Relaxed structures: Ga7AlTe2Se6

In Ga7AlTe2Se6, one Ga atom in 28 (site 3 of 7) was replaced by Cd or In. All runs used one cell of 64 atoms, in which the atoms and the lattice relaxed.

Ga7AlTe2Se6 (P3m1), relaxed in r2SCAN+D3(BJ):
{"group": "P3m1", "cell": {"a": 3.839, "c": 32.597}, "sites": [["Al", "1a", 0, 0, 0.9634], ["Ga", "1a", 0, 0, 0.0396], ["Ga", "1a", 0, 0, 0.4527], ["Ga", "1a", 0, 0, 0.527], ["Ga", "1b", "1/3", "2/3", 0.2095], ["Ga", "1b", "1/3", "2/3", 0.2842], ["Ga", "1c", "2/3", "1/3", 0.7205], ["Ga", "1c", "2/3", "1/3", 0.7948], ["Se", "1a", 0, 0, 0.1754], ["Se", "1a", 0, 0, 0.3185], ["Se", "1a", 0, 0, 0.8291], ["Se", "1b", "1/3", "2/3", 0.0742], ["Se", "1b", "1/3", "2/3", 0.9302], ["Se", "1c", "2/3", "1/3", 0.4185], ["Te", "1a", 0, 0, 0.6788], ["Te", "1c", "2/3", "1/3", 0.5687]]}

Ga7AlTe2Se6 (P3m1), relaxed in rVV10:
{"group": "P3m1", "cell": {"a": 3.929, "c": 32.466}, "sites": [["Al", "1a", 0, 0, 0.9627], ["Ga", "1a", 0, 0, 0.0402], ["Ga", "1a", 0, 0, 0.4514], ["Ga", "1a", 0, 0, 0.5275], ["Ga", "1b", "1/3", "2/3", 0.72], ["Ga", "1b", "1/3", "2/3", 0.7961], ["Ga", "1c", "2/3", "1/3", 0.2085], ["Ga", "1c", "2/3", "1/3", 0.285], ["Se", "1a", 0, 0, 0.1735], ["Se", "1a", 0, 0, 0.3202], ["Se", "1a", 0, 0, 0.8314], ["Se", "1b", "1/3", "2/3", 0.4162], ["Se", "1c", "2/3", "1/3", 0.0757], ["Se", "1c", "2/3", "1/3", 0.929], ["Te", "1a", 0, 0, 0.6775], ["Te", "1b", "1/3", "2/3", 0.5702]]}

Ga7AlTe2Se6 (P3m1), relaxed in r2SCAN+D3(BJ)-ATM:
{"group": "P3m1", "cell": {"a": 3.843, "c": 32.778}, "sites": [["Al", "1a", 0, 0, 0.9637], ["Ga", "1a", 0, 0, 0.0395], ["Ga", "1a", 0, 0, 0.4528], ["Ga", "1a", 0, 0, 0.5268], ["Ga", "1b", "1/3", "2/3", 0.7207], ["Ga", "1b", "1/3", "2/3", 0.7946], ["Ga", "1c", "2/3", "1/3", 0.2096], ["Ga", "1c", "2/3", "1/3", 0.2839], ["Se", "1a", 0, 0, 0.1757], ["Se", "1a", 0, 0, 0.3179], ["Se", "1a", 0, 0, 0.8287], ["Se", "1b", "1/3", "2/3", 0.4188], ["Se", "1c", "2/3", "1/3", 0.0739], ["Se", "1c", "2/3", "1/3", 0.9307], ["Te", "1a", 0, 0, 0.6793], ["Te", "1b", "1/3", "2/3", 0.5683]]}

Ga7AlTe2Se6 (P3m1), relaxed in HSE06+D3(BJ):
{"group": "P3m1", "cell": {"a": 3.803, "c": 31.731}, "sites": [["Al", "1a", 0, 0, 0.962], ["Ga", "1a", 0, 0, 0.0401], ["Ga", "1a", 0, 0, 0.4526], ["Ga", "1a", 0, 0, 0.5289], ["Ga", "1b", "1/3", "2/3", 0.7186], ["Ga", "1b", "1/3", "2/3", 0.7949], ["Ga", "1c", "2/3", "1/3", 0.2089], ["Ga", "1c", "2/3", "1/3", 0.2856], ["Se", "1a", 0, 0, 0.1737], ["Se", "1a", 0, 0, 0.3209], ["Se", "1a", 0, 0, 0.8303], ["Se", "1b", "1/3", "2/3", 0.4174], ["Se", "1c", "2/3", "1/3", 0.0758], ["Se", "1c", "2/3", "1/3", 0.9277], ["Te", "1a", 0, 0, 0.6756], ["Te", "1b", "1/3", "2/3", 0.572]]}

Cd substituting for Ga (site 3 of 7) in Ga7AlTe2Se6 (P3m1), 1 in 28, spin-polarized, relaxed in r2SCAN+D3(BJ):
{"group": "P3m1", "cell": {"a": 7.713, "c": 32.359}, "sites": [["Al", "1c", "2/3", "1/3", 0.0364], ["Al", "3d", 0.1667, 0.3335, 0.0364], ["Cd", "1a", 0, 0, 0.7158], ["Ga", "1a", 0, 0, 0.7951], ["Ga", "1b", "1/3", "2/3", 0.205], ["Ga", "1b", "1/3", "2/3", 0.2799], ["Ga", "1c", "2/3", "1/3", 0.4735], ["Ga", "1c", "2/3", "1/3", 0.5485], ["Ga", "1c", "2/3", "1/3", 0.9596], ["Ga", "3d", 0.0027, 0.5013, 0.7899], ["Ga", "3d", 0.009, 0.5045, 0.7141], ["Ga", "3d", 0.1664, 0.3327, 0.4734], ["Ga", "3d", 0.1665, 0.333, 0.5484], ["Ga", "3d", 0.1668, 0.3336, 0.9596], ["Ga", "3d", 0.3333, 0.1667, 0.2799], ["Ga", "3d", 0.3333, 0.1667, 0.205], ["Se", "1a", 0, 0, 0.0695], ["Se", "1a", 0, 0, 0.9253], ["Se", "1b", "1/3", "2/3", 0.5819], ["Se", "1c", "2/3", "1/3", 0.1707], ["Se", "1c", "2/3", "1/3", 0.6834], ["Se", "1c", "2/3", "1/3", 0.8231], ["Se", "3d", 0.1667, 0.3333, 0.1707], ["Se", "3d", 0.1695, 0.339, 0.8262], ["Se", "3d", 0.1737, 0.3473, 0.6793], ["Se", "3d", 0.3333, 0.1667, 0.5825], ["Se", "3d", 0.5, 0, 0.0696], ["Se", "3d", 0.5001, 0.0001, 0.9251], ["Te", "1b", "1/3", "2/3", 0.4318], ["Te", "1c", "2/3", "1/3", 0.3215], ["Te", "3d", 0.1667, 0.3334, 0.3215], ["Te", "3d", 0.3335, 0.1668, 0.4316]]}

Cd substituting for Ga (site 3 of 7) in Ga7AlTe2Se6 (P3m1), 1 in 28, spin-polarized, relaxed in rVV10:
{"group": "P3m1", "cell": {"a": 7.891, "c": 32.261}, "sites": [["Al", "1c", "2/3", "1/3", 0.0374], ["Al", "3d", 0.1668, 0.3335, 0.0374], ["Cd", "1a", 0, 0, 0.7142], ["Ga", "1a", 0, 0, 0.7944], ["Ga", "1b", "1/3", "2/3", 0.2036], ["Ga", "1b", "1/3", "2/3", 0.2803], ["Ga", "1c", "2/3", "1/3", 0.4728], ["Ga", "1c", "2/3", "1/3", 0.5496], ["Ga", "1c", "2/3", "1/3", 0.9593], ["Ga", "3d", 0.0041, 0.502, 0.7913], ["Ga", "3d", 0.0091, 0.5045, 0.7135], ["Ga", "3d", 0.1663, 0.3325, 0.4726], ["Ga", "3d", 0.1665, 0.3329, 0.5493], ["Ga", "3d", 0.1668, 0.3337, 0.9594], ["Ga", "3d", 0.3333, 0.1666, 0.2803], ["Ga", "3d", 0.3333, 0.1667, 0.2036], ["Se", "1a", 0, 0, 0.071], ["Se", "1a", 0, 0, 0.9241], ["Se", "1b", "1/3", "2/3", 0.5837], ["Se", "1c", "2/3", "1/3", 0.1685], ["Se", "1c", "2/3", "1/3", 0.6819], ["Se", "1c", "2/3", "1/3", 0.8249], ["Se", "3d", 0.1667, 0.3333, 0.1684], ["Se", "3d", 0.1692, 0.3384, 0.8283], ["Se", "3d", 0.1739, 0.3478, 0.6776], ["Se", "3d", 0.3332, 0.1666, 0.5844], ["Se", "3d", 0.5, 0.0001, 0.0711], ["Se", "3d", 0.5001, 0.0001, 0.9239], ["Te", "1b", "1/3", "2/3", 0.4301], ["Te", "1c", "2/3", "1/3", 0.3228], ["Te", "3d", 0.1667, 0.3334, 0.3229], ["Te", "3d", 0.3337, 0.1669, 0.4298]]}

Cd substituting for Ga (site 3 of 7) in Ga7AlTe2Se6 (P3m1), 1 in 28, spin-polarized, relaxed in r2SCAN+D3(BJ)-ATM:
{"group": "P3m1", "cell": {"a": 7.721, "c": 32.531}, "sites": [["Al", "1c", "2/3", "1/3", 0.0361], ["Al", "3d", 0.1667, 0.3335, 0.0361], ["Cd", "1a", 0, 0, 0.716], ["Ga", "1a", 0, 0, 0.795], ["Ga", "1b", "1/3", "2/3", 0.2052], ["Ga", "1b", "1/3", "2/3", 0.2797], ["Ga", "1c", "2/3", "1/3", 0.4738], ["Ga", "1c", "2/3", "1/3", 0.5484], ["Ga", "1c", "2/3", "1/3", 0.9596], ["Ga", "3d", 0.0025, 0.5012, 0.7897], ["Ga", "3d", 0.0089, 0.5044, 0.7143], ["Ga", "3d", 0.1664, 0.3327, 0.4737], ["Ga", "3d", 0.1665, 0.333, 0.5483], ["Ga", "3d", 0.1668, 0.3336, 0.9597], ["Ga", "3d", 0.3333, 0.1666, 0.2797], ["Ga", "3d", 0.3333, 0.1667, 0.2052], ["Se", "1a", 0, 0, 0.069], ["Se", "1a", 0, 0, 0.9255], ["Se", "1b", "1/3", "2/3", 0.5817], ["Se", "1c", "2/3", "1/3", 0.1711], ["Se", "1c", "2/3", "1/3", 0.6838], ["Se", "1c", "2/3", "1/3", 0.8229], ["Se", "3d", 0.1667, 0.3333, 0.171], ["Se", "3d", 0.1695, 0.339, 0.8258], ["Se", "3d", 0.1737, 0.3474, 0.6797], ["Se", "3d", 0.3333, 0.1666, 0.5822], ["Se", "3d", 0.5, 0.0001, 0.0691], ["Se", "3d", 0.5, 0.0001, 0.9253], ["Te", "1b", "1/3", "2/3", 0.4323], ["Te", "1c", "2/3", "1/3", 0.3211], ["Te", "3d", 0.1667, 0.3334, 0.3212], ["Te", "3d", 0.3336, 0.1668, 0.4321]]}

In substituting for Ga (site 3 of 7) in Ga7AlTe2Se6 (P3m1), 1 in 28, relaxed in r2SCAN+D3(BJ):
{"group": "P3m1", "cell": {"a": 7.695, "c": 32.653}, "sites": [["Al", "1c", "2/3", "1/3", 0.0373], ["Al", "3d", 0.1667, 0.3333, 0.0372], ["Ga", "1a", 0, 0, 0.7958], ["Ga", "1b", "1/3", "2/3", 0.2052], ["Ga", "1b", "1/3", "2/3", 0.2794], ["Ga", "1c", "2/3", "1/3", 0.4722], ["Ga", "1c", "2/3", "1/3", 0.5465], ["Ga", "1c", "2/3", "1/3", 0.9613], ["Ga", "3d", 0.0024, 0.5012, 0.7905], ["Ga", "3d", 0.0049, 0.5025, 0.7155], ["Ga", "3d", 0.1663, 0.3326, 0.4721], ["Ga", "3d", 0.1664, 0.3327, 0.5463], ["Ga", "3d", 0.1668, 0.3335, 0.9611], ["Ga", "3d", 0.3333, 0.1666, 0.2794], ["Ga", "3d", 0.3333, 0.1667, 0.2052], ["In", "1a", 0, 0, 0.7171], ["Se", "1a", 0, 0, 0.0702], ["Se", "1a", 0, 0, 0.9267], ["Se", "1b", "1/3", "2/3", 0.5799], ["Se", "1c", "2/3", "1/3", 0.1711], ["Se", "1c", "2/3", "1/3", 0.6829], ["Se", "1c", "2/3", "1/3", 0.8237], ["Se", "3d", 0.0001, 0.5001, 0.0703], ["Se", "3d", 0.1667, 0.3333, 0.1711], ["Se", "3d", 0.1694, 0.3388, 0.8266], ["Se", "3d", 0.1736, 0.3471, 0.6792], ["Se", "3d", 0.3333, 0.1666, 0.5804], ["Se", "3d", 0.5002, 0.0004, 0.9268], ["Te", "1b", "1/3", "2/3", 0.4308], ["Te", "1c", "2/3", "1/3", 0.3208], ["Te", "3d", 0.1667, 0.3333, 0.3209], ["Te", "3d", 0.3336, 0.1668, 0.4305]]}

In substituting for Ga (site 3 of 7) in Ga7AlTe2Se6 (P3m1), 1 in 28, relaxed in rVV10:
{"group": "P3m1", "cell": {"a": 7.874, "c": 32.523}, "sites": [["Al", "1c", "2/3", "1/3", 0.0381], ["Al", "3d", 0.1667, 0.3334, 0.038], ["Ga", "1a", 0, 0, 0.7966], ["Ga", "1b", "1/3", "2/3", 0.2039], ["Ga", "1b", "1/3", "2/3", 0.2799], ["Ga", "1c", "2/3", "1/3", 0.4717], ["Ga", "1c", "2/3", "1/3", 0.5479], ["Ga", "1c", "2/3", "1/3", 0.9608], ["Ga", "3d", 0.0018, 0.5009, 0.7915], ["Ga", "3d", 0.0042, 0.5021, 0.7147], ["Ga", "3d", 0.1662, 0.3325, 0.4715], ["Ga", "3d", 0.1663, 0.3326, 0.5475], ["Ga", "3d", 0.1668, 0.3336, 0.9606], ["Ga", "3d", 0.3333, 0.1666, 0.2799], ["Ga", "3d", 0.3333, 0.1666, 0.2039], ["In", "1a", 0, 0, 0.7161], ["Se", "1a", 0, 0, 0.0714], ["Se", "1a", 0, 0, 0.9253], ["Se", "1b", "1/3", "2/3", 0.582], ["Se", "1c", "2/3", "1/3", 0.1689], ["Se", "1c", "2/3", "1/3", 0.6809], ["Se", "1c", "2/3", "1/3", 0.8258], ["Se", "3d", 0.0001, 0.5001, 0.0715], ["Se", "3d", 0.1667, 0.3333, 0.1688], ["Se", "3d", 0.1693, 0.3387, 0.8284], ["Se", "3d", 0.1735, 0.3471, 0.6775], ["Se", "3d", 0.3331, 0.1666, 0.5828], ["Se", "3d", 0.5002, 0.0004, 0.9253], ["Te", "1b", "1/3", "2/3", 0.4293], ["Te", "1c", "2/3", "1/3", 0.3222], ["Te", "3d", 0.1667, 0.3333, 0.3223], ["Te", "3d", 0.3338, 0.1669, 0.429]]}

In substituting for Ga (site 3 of 7) in Ga7AlTe2Se6 (P3m1), 1 in 28, relaxed in r2SCAN+D3(BJ)-ATM:
{"group": "P3m1", "cell": {"a": 7.703, "c": 32.832}, "sites": [["Al", "1c", "2/3", "1/3", 0.0371], ["Al", "3d", 0.1667, 0.3333, 0.037], ["Ga", "1a", 0, 0, 0.7956], ["Ga", "1b", "1/3", "2/3", 0.2054], ["Ga", "1b", "1/3", "2/3", 0.2792], ["Ga", "1c", "2/3", "1/3", 0.4724], ["Ga", "1c", "2/3", "1/3", 0.5463], ["Ga", "1c", "2/3", "1/3", 0.9614], ["Ga", "3d", 0.0024, 0.5012, 0.7904], ["Ga", "3d", 0.005, 0.5025, 0.7158], ["Ga", "3d", 0.1663, 0.3327, 0.4723], ["Ga", "3d", 0.1664, 0.3328, 0.5461], ["Ga", "3d", 0.1667, 0.3335, 0.9613], ["Ga", "3d", 0.3333, 0.1666, 0.2792], ["Ga", "3d", 0.3333, 0.1667, 0.2054], ["In", "1a", 0, 0, 0.7173], ["Se", "1a", 0, 0, 0.0698], ["Se", "1a", 0, 0, 0.9271], ["Se", "1b", "1/3", "2/3", 0.5795], ["Se", "1c", "2/3", "1/3", 0.1715], ["Se", "1c", "2/3", "1/3", 0.6834], ["Se", "1c", "2/3", "1/3", 0.8233], ["Se", "3d", 0.0001, 0.5001, 0.0698], ["Se", "3d", 0.1667, 0.3333, 0.1714], ["Se", "3d", 0.1694, 0.3387, 0.8262], ["Se", "3d", 0.1736, 0.3472, 0.6796], ["Se", "3d", 0.3333, 0.1666, 0.5801], ["Se", "3d", 0.5002, 0.0003, 0.9271], ["Te", "1b", "1/3", "2/3", 0.4312], ["Te", "1c", "2/3", "1/3", 0.3204], ["Te", "3d", 0.1667, 0.3333, 0.3204], ["Te", "3d", 0.3336, 0.1668, 0.4309]]}

In substituting for Ga (site 3 of 7) in Ga7AlTe2Se6 (P3m1), 1 in 28, relaxed in HSE06+D3(BJ):
{"group": "P3m1", "cell": {"a": 7.622, "c": 31.791}, "sites": [["Al", "1c", "2/3", "1/3", 0.0387], ["Al", "3d", 0.1667, 0.3334, 0.0385], ["Ga", "1a", 0, 0, 0.7964], ["Ga", "1b", "1/3", "2/3", 0.205], ["Ga", "1b", "1/3", "2/3", 0.2811], ["Ga", "1c", "2/3", "1/3", 0.4705], ["Ga", "1c", "2/3", "1/3", 0.5467], ["Ga", "1c", "2/3", "1/3", 0.9608], ["Ga", "3d", 0.0023, 0.5012, 0.7911], ["Ga", "3d", 0.0046, 0.5023, 0.7142], ["Ga", "3d", 0.1662, 0.3323, 0.4703], ["Ga", "3d", 0.1662, 0.3324, 0.5464], ["Ga", "3d", 0.1668, 0.3336, 0.9606], ["Ga", "3d", 0.3332, 0.1666, 0.2811], ["Ga", "3d", 0.3333, 0.1666, 0.205], ["In", "1a", 0, 0, 0.7159], ["Se", "1a", 0, 0, 0.0727], ["Se", "1a", 0, 0, 0.9251], ["Se", "1b", "1/3", "2/3", 0.5809], ["Se", "1c", "2/3", "1/3", 0.1698], ["Se", "1c", "2/3", "1/3", 0.6804], ["Se", "1c", "2/3", "1/3", 0.8254], ["Se", "3d", 0.0002, 0.5001, 0.0727], ["Se", "3d", 0.1667, 0.3333, 0.1698], ["Se", "3d", 0.1695, 0.339, 0.8282], ["Se", "3d", 0.1732, 0.3465, 0.6768], ["Se", "3d", 0.3333, 0.1666, 0.5818], ["Se", "3d", 0.5003, 0.0005, 0.9251], ["Te", "1b", "1/3", "2/3", 0.4277], ["Te", "1c", "2/3", "1/3", 0.324], ["Te", "3d", 0.1667, 0.3334, 0.324], ["Te", "3d", 0.3338, 0.1669, 0.4273]]}
